Tetragonal Mn3Ni9Ga4 from first principles

The starting structure is Materials Project mp-1188501.

VASP relaxed the atoms and the lattice in PBE, with PBE PAW potentials (Mn_pv, Ni_pv, Ga_d), a 520 eV cutoff, Gaussian smearing of 0.1 eV and 5×5×4 k-points along the computed cell's own vectors. The spins are collinear and spin–orbit coupling is left out, so no moment has an orbital part. An atom's moment is the part within a sphere round it, so the atoms' moments needn't add up to the cell's. In a test, such moments on V to Ni lay typically 0.2 to 0.4 μB from measured ordered moments.

Computing times, on virtual CPUs of a shared Intel Xeon server
Method | k-points | Work | Runs | Total CPU time
PBE (VASP) | 5×5×4 | 1 cell of 16 atoms, relaxed | 4 | 1.7 h
A total includes any relaxation, mostly from another method's geometry, and further runs for band edges, spin states, other properties or references, whose cells and meshes can differ.

The PBE formation energy is against the pure elements, each relaxed by the same method, and has no fitted corrections. In a test on known compounds, such values lay typically 0.05 eV per atom from measured enthalpies, and over 0.18 in one case of ten. It doesn't show whether the crystal is stable against other compounds.

Property | Method and value
Net spin moment of the 16-atom cell | PBE gives 14.05 μB
Formation energy | PBE gives −0.280 eV/atom
Volume | PBE gives 11.99 Å³ per atom

In PBE the state given has parallel spins, and no gap or one of under 0.1 eV. Its spins started with sizes of 4 μB on Mn and 1.5 μB on Ni. The crystal was first relaxed from a start with parallel spins, and two other patterns of signs were then tried at that geometry. Both ended with much the same moments as the first. An order that wasn't tried may lie lower. The relaxation kept the symmetry of the atoms and their starting spins. Any distortions of under 0.02 Å were then averaged out.

The crystal is tetragonal (P4/mmm). Its 16-atom cell in fractional coordinates:
a, b, c = 5.384, 5.384, 6.617 Å; α, β, γ = 90°, 90°, 90°
Mn 0.5 0 0
Mn 0 0 0.5
Mn 0 0.5 0
Ni 0.2531 0.2531 0.2511
Ni 0.2531 0.7469 0.7489
Ni 0.7469 0.2531 0.7489
Ni 0.7469 0.7469 0.2511
Ni 0.2531 0.2531 0.7489
Ni 0.2531 0.7469 0.2511
Ni 0.7469 0.2531 0.2511
Ni 0.7469 0.7469 0.7489
Ni 0.5 0.5 0.5
Ga 0 0 0
Ga 0 0.5 0.5
Ga 0.5 0 0.5
Ga 0.5 0.5 0

Spin moments in μB, in the same order of atoms:
PBE: 3.39 3.39 3.39 0.44 0.44 0.44 0.44 0.44 0.44 0.44 0.44 0.41 −0.05 −0.02 −0.02 −0.05